Hg3RbK2Bi2 (P3m1)

This crystal was built from Cs3RbK2Sb2 (P3m1) by replacing Sb by Bi, then replacing Cs by Hg.

How was it computed?
r2SCAN: meta-GGA DFT (VASP), gave the structure
PBEsol: plane-wave DFT (VASP), relaxed for itself

Computing times, on virtual CPUs of a shared Intel Xeon server
Method | k-points | One run
r2SCAN (VASP) | 8×8×4 | not given
r2SCAN (GPAW) | 8×8×4 | 21 min on 8 CPUs
PBEsol (VASP) | 8×8×4 | not given
mBEEF (VASP) | 8×8×4 | not given
HSE06 (VASP) | 6×6×4 | not given
One run is the wall time to compute the 8-atom cell from scratch, at fixed geometry with those k-points, plus any analysis of its bands, orbitals and charges, which differs between methods. HSE06 (VASP) takes its exact exchange from every second k-point along each axis.

An atom moved by 2.3 Å as the cell relaxed, so its bonds may not be those that it was built with. The density of states is a broadened average over interpolated bands, and can be 20% or more from the value at the Fermi level itself.

Where are the atoms?
The crystal is trigonal (P3m1). Its primitive cell in extended XYZ format, in Å:
8
Lattice="5.495 0 0 -2.7475 4.7588 0 0 0 11.1953" pbc="T T T"
K 2.747 1.586 1.583
K 2.747 1.586 5.254
Rb 0 3.173 9.693
Bi 0 0 7.012
Bi 0 3.173 2.998
Hg 0 0 0.717
Hg 0 0 3.838
Hg 0 3.173 6.341

What does the calculation predict?
Property | Method and value
Formation energy (eV/atom) | r2SCAN gives −0.273, PBEsol gives −0.217
Volume per atom (Å³) | r2SCAN gives 36.59, PBEsol gives 34.98
Density of states at E_F (states/eV per atom) | r2SCAN gives 0.32, PBEsol gives 0.33

It has no band gap in r2SCAN, and the states at the Fermi level are mainly Bi p and Hg s. It has none in HSE06 either. The machine-learned potential PET-MAD-S 1.6 has no result, as it relaxes the crystal to another structure.